Relaxed structures: Pd2In3

The amount of Y in Pd2In3 was varied, by putting it in place of one Pd atom in cells of 45, 30 and 15 atoms. In each cell the atoms and the lattice relaxed.

Pd2In3 (P-3m1), relaxed in LDA (VASP):
{"group": "P-3m1", "cell": {"a": 4.482, "c": 5.485}, "sites": [["In", "1a", 0, 0, 0], ["In", "2d", "1/3", "2/3", 0.3563], ["Pd", "2d", "1/3", "2/3", 0.8515]]}

Y substituting for Pd in Pd2In3 (P-3m1), 5.56% Y, relaxed in r2SCAN (our DFT code):
{"group": "R3m", "cell": {"a": 13.823, "c": 16.742}, "sites": [["In", "3a", 0, 0, 0.3332], ["In", "3a", 0, 0, 0.6575], ["In", "3a", 0, 0, 0.9804], ["In", "9b", 0.0954, 0.5477, 0.9005], ["In", "9b", 0.1064, 0.5532, 0.5625], ["In", "9b", 0.1105, 0.221, 0.5635], ["In", "9b", 0.2149, 0.4298, 0.7641], ["In", "9b", 0.222, 0.111, 0.4438], ["In", "9b", 0.222, 0.444, 0.4468], ["In", "18c", 0.0002, 0.3343, 0.9947], ["Pd", "3a", 0, 0, 0.4951], ["Pd", "3a", 0, 0, 0.8224], ["Pd", "9b", 0.1072, 0.2143, 0.7271], ["Pd", "9b", 0.109, 0.2181, 0.0637], ["Pd", "9b", 0.1091, 0.5545, 0.0649], ["Pd", "18c", 0.0008, 0.3339, 0.1626], ["Y", "3a", 0, 0, 0.1573]]}

Y substituting for Pd in Pd2In3 (P-3m1), 5.56% Y, relaxed in PBEsol (our DFT code):
{"group": "R3m", "cell": {"a": 13.726, "c": 16.644}, "sites": [["In", "3a", 0, 0, 0.3323], ["In", "3a", 0, 0, 0.6572], ["In", "3a", 0, 0, 0.9807], ["In", "9b", 0.0968, 0.5484, 0.9006], ["In", "9b", 0.1063, 0.5532, 0.5627], ["In", "9b", 0.1106, 0.2213, 0.5638], ["In", "9b", 0.2153, 0.4306, 0.7641], ["In", "9b", 0.2218, 0.4437, 0.4472], ["In", "9b", 0.2221, 0.111, 0.4439], ["In", "18c", 0.0012, 0.3334, 0.3277], ["Pd", "3a", 0, 0, 0.4946], ["Pd", "3a", 0, 0, 0.8221], ["Pd", "9b", 0.107, 0.214, 0.7276], ["Pd", "9b", 0.1093, 0.2186, 0.0641], ["Pd", "9b", 0.1095, 0.5547, 0.0653], ["Pd", "18c", 0.0008, 0.3334, 0.162], ["Y", "3a", 0, 0, 0.1569]]}

Y substituting for Pd in Pd2In3 (P-3m1), 5.56% Y, relaxed in r2SCAN+rVV10 (our DFT code):
{"group": "R3m", "cell": {"a": 13.744, "c": 16.669}, "sites": [["In", "3a", 0, 0, 0.3331], ["In", "3a", 0, 0, 0.6575], ["In", "3a", 0, 0, 0.9809], ["In", "9b", 0.0957, 0.5479, 0.9005], ["In", "9b", 0.1065, 0.5533, 0.5626], ["In", "9b", 0.1106, 0.2212, 0.5636], ["In", "9b", 0.2151, 0.4303, 0.7639], ["In", "9b", 0.2219, 0.4439, 0.4469], ["In", "9b", 0.2221, 0.1111, 0.4439], ["In", "18c", 0.0002, 0.3343, 0.9945], ["Pd", "3a", 0, 0, 0.4953], ["Pd", "3a", 0, 0, 0.8226], ["Pd", "9b", 0.1071, 0.2143, 0.7272], ["Pd", "9b", 0.1092, 0.2184, 0.0636], ["Pd", "9b", 0.1094, 0.5547, 0.0648], ["Pd", "18c", 0.0006, 0.3336, 0.1625], ["Y", "3a", 0, 0, 0.1577]]}

Y substituting for Pd in Pd2In3 (P-3m1), 5.56% Y, relaxed in HSE06 (our DFT code):
{"group": "R3m", "cell": {"a": 13.857, "c": 16.693}, "sites": [["In", "3a", 0, 0, 0.334], ["In", "3a", 0, 0, 0.6581], ["In", "3a", 0, 0, 0.9802], ["In", "9b", 0.0949, 0.5475, 0.9003], ["In", "9b", 0.1061, 0.5531, 0.5627], ["In", "9b", 0.1104, 0.2207, 0.5637], ["In", "9b", 0.215, 0.4301, 0.7631], ["In", "9b", 0.2221, 0.111, 0.4436], ["In", "9b", 0.2221, 0.4441, 0.4466], ["In", "18c", 0.0002, 0.3342, 0.9946], ["Pd", "3a", 0, 0, 0.4958], ["Pd", "3a", 0, 0, 0.8218], ["Pd", "9b", 0.1074, 0.2147, 0.728], ["Pd", "9b", 0.1083, 0.2166, 0.0648], ["Pd", "9b", 0.1093, 0.5547, 0.0649], ["Pd", "18c", 0.0008, 0.3338, 0.1619], ["Y", "3a", 0, 0, 0.1579]]}

Y substituting for Pd in Pd2In3 (P-3m1), 8.33% Y, relaxed in r2SCAN (our DFT code):
{"group": "P31m", "cell": {"a": 7.983, "c": 11.29}, "sites": [["In", "1a", 0, 0, 0.1938], ["In", "1a", 0, 0, 0.6683], ["In", "2b", "1/3", "2/3", 0.1788], ["In", "2b", "1/3", "2/3", 0.6695], ["In", "3c", 0, 0.3377, 0.3216], ["In", "3c", 0, 0.3598, 0.8135], ["In", "3c", 0, 0.6434, 0.0237], ["In", "3c", 0, 0.6683, 0.4982], ["Pd", "1a", 0, 0, 0.4294], ["Pd", "2b", "1/3", "2/3", 0.4219], ["Pd", "2b", "1/3", "2/3", 0.9205], ["Pd", "3c", 0, 0.3166, 0.0741], ["Pd", "3c", 0, 0.339, 0.5681], ["Y", "1a", 0, 0, 0.9294]]}

Y substituting for Pd in Pd2In3 (P-3m1), 8.33% Y, relaxed in PBEsol (our DFT code):
{"group": "P31m", "cell": {"a": 7.933, "c": 11.204}, "sites": [["In", "1a", 0, 0, 0.1934], ["In", "1a", 0, 0, 0.6691], ["In", "2b", "1/3", "2/3", 0.179], ["In", "2b", "1/3", "2/3", 0.6706], ["In", "3c", 0, 0.3375, 0.3211], ["In", "3c", 0, 0.3584, 0.8138], ["In", "3c", 0, 0.6443, 0.0224], ["In", "3c", 0, 0.6684, 0.4982], ["Pd", "1a", 0, 0, 0.4297], ["Pd", "2b", "1/3", "2/3", 0.4229], ["Pd", "2b", "1/3", "2/3", 0.9224], ["Pd", "3c", 0, 0.3166, 0.0729], ["Pd", "3c", 0, 0.3387, 0.5677], ["Y", "1a", 0, 0, 0.9295]]}

Y substituting for Pd in Pd2In3 (P-3m1), 8.33% Y, relaxed in r2SCAN+rVV10 (our DFT code):
{"group": "P31m", "cell": {"a": 7.939, "c": 11.238}, "sites": [["In", "1a", 0, 0, 0.1932], ["In", "1a", 0, 0, 0.668], ["In", "2b", "1/3", "2/3", 0.179], ["In", "2b", "1/3", "2/3", 0.6698], ["In", "3c", 0, 0.3375, 0.3214], ["In", "3c", 0, 0.3601, 0.8136], ["In", "3c", 0, 0.6441, 0.0239], ["In", "3c", 0, 0.6681, 0.498], ["Pd", "1a", 0, 0, 0.4288], ["Pd", "2b", "1/3", "2/3", 0.4221], ["Pd", "2b", "1/3", "2/3", 0.9212], ["Pd", "3c", 0, 0.3169, 0.0739], ["Pd", "3c", 0, 0.3385, 0.5683], ["Y", "1a", 0, 0, 0.9286]]}

Y substituting for Pd in Pd2In3 (P-3m1), 8.33% Y, relaxed in HSE06 (our DFT code):
{"group": "P31m", "cell": {"a": 7.991, "c": 11.286}, "sites": [["In", "1a", 0, 0, 0.1933], ["In", "1a", 0, 0, 0.6675], ["In", "2b", "1/3", "2/3", 0.1792], ["In", "2b", "1/3", "2/3", 0.6691], ["In", "3c", 0, 0.3378, 0.3212], ["In", "3c", 0, 0.3618, 0.8135], ["In", "3c", 0, 0.6435, 0.0261], ["In", "3c", 0, 0.6682, 0.4982], ["Pd", "1a", 0, 0, 0.429], ["Pd", "2b", "1/3", "2/3", 0.4222], ["Pd", "2b", "1/3", "2/3", 0.922], ["Pd", "3c", 0, 0.3155, 0.072], ["Pd", "3c", 0, 0.3386, 0.5679], ["Y", "1a", 0, 0, 0.9288]]}

Y substituting for Pd in Pd2In3 (P-3m1), 16.7% Y, relaxed in r2SCAN (our DFT code):
15
Lattice="-2.3494 4.0693 -5.6722 4.6988 0 -5.6722 -2.3494 -4.0693 -5.6722" pbc="T T T"
In 0.177 0.086 -11.557
Pd 0 2.713 -10.562
Y -2.349 -1.356 -10.516
Pd 2.349 -1.356 -10.411
In 0.142 -2.791 -9.229
In 2.21 1.273 -9.229
In -2.352 1.519 -9.229
In 0 2.713 -7.825
In 2.349 -1.356 -7.655
In -2.349 -1.356 -7.553
Pd 0.028 -2.879 -6.418
Pd 2.192 1.415 -6.418
Pd -2.22 1.464 -6.418
In -0.014 -0.196 -5.885
In 4.536 0.11 -5.885

Y substituting for Pd in Pd2In3 (P-3m1), 16.7% Y, relaxed in PBEsol (our DFT code):
15
Lattice="-2.331 4.0374 -5.6307 4.662 0 -5.6307 -2.331 -4.0374 -5.6307" pbc="T T T"
In 0.168 0.08 -11.462
Pd 0 2.692 -10.492
Y -2.331 -1.346 -10.441
Pd 2.331 -1.346 -10.34
In 0.136 -2.769 -9.166
In 2.196 1.267 -9.166
In -2.332 1.502 -9.166
In 0 2.692 -7.763
In 2.331 -1.346 -7.603
In -2.331 -1.346 -7.503
Pd 0.025 -2.851 -6.371
Pd -2.206 1.447 -6.371
Pd 2.18 1.404 -6.371
In -0.015 -0.186 -5.831
In 4.509 0.106 -5.831

Y substituting for Pd in Pd2In3 (P-3m1), 16.7% Y, relaxed in LDA (VASP):
15
Lattice="-2.3064 3.9948 -5.583 4.6128 0 -5.583 -2.3064 -3.9948 -5.583" pbc="T T T"
In 0.166 0.076 -11.361
Pd 0 2.663 -10.399
Y -2.306 -1.332 -10.348
Pd 2.306 -1.332 -10.248
In 0.134 -2.742 -9.09
In 2.171 1.255 -9.09
In -2.306 1.487 -9.09
In 0 2.663 -7.692
In 2.306 -1.332 -7.536
In -2.306 -1.332 -7.44
Pd 0.027 -2.818 -6.325
Pd -2.186 1.432 -6.325
Pd 2.159 1.385 -6.325
In -0.017 -0.181 -5.778
In 4.465 0.106 -5.778

Y substituting for Pd in Pd2In3 (P-3m1), 16.7% Y, relaxed in r2SCAN+rVV10 (our DFT code):
15
Lattice="-2.3345 4.0434 -5.6487 4.6689 0 -5.6487 -2.3345 -4.0434 -5.6487" pbc="T T T"
In 0.171 0.083 -11.509
Y -2.334 -1.348 -10.467
Pd 0 2.696 -10.514
Pd 2.334 -1.348 -10.367
In 0.142 -2.775 -9.191
In 2.195 1.265 -9.191
In -2.336 1.51 -9.191
In 0 2.696 -7.786
In 2.334 -1.348 -7.623
In -2.334 -1.348 -7.523
Pd 0.025 -2.854 -6.396
Pd -2.21 1.449 -6.396
Pd 2.185 1.405 -6.396
In -0.014 -0.189 -5.86
In 4.512 0.106 -5.86

Y substituting for Pd in Pd2In3 (P-3m1), 16.7% Y, relaxed in HSE06 (our DFT code):
15
Lattice="-2.3535 4.0763 -5.6682 4.7069 0 -5.6682 -2.3535 -4.0763 -5.6682" pbc="T T T"
In 0.175 0.09 -11.566
Pd 0 2.718 -10.569
Y -2.353 -1.359 -10.509
Pd 2.353 -1.359 -10.411
In 0.139 -2.797 -9.214
In 2.215 1.278 -9.214
In -2.354 1.519 -9.214
In 0 2.718 -7.821
In 2.353 -1.359 -7.655
In -2.353 -1.359 -7.549
Pd 0.02 -2.892 -6.394
Pd 2.192 1.429 -6.394
Pd -2.212 1.463 -6.394
In -0.01 -0.197 -5.898
In 4.541 0.107 -5.898
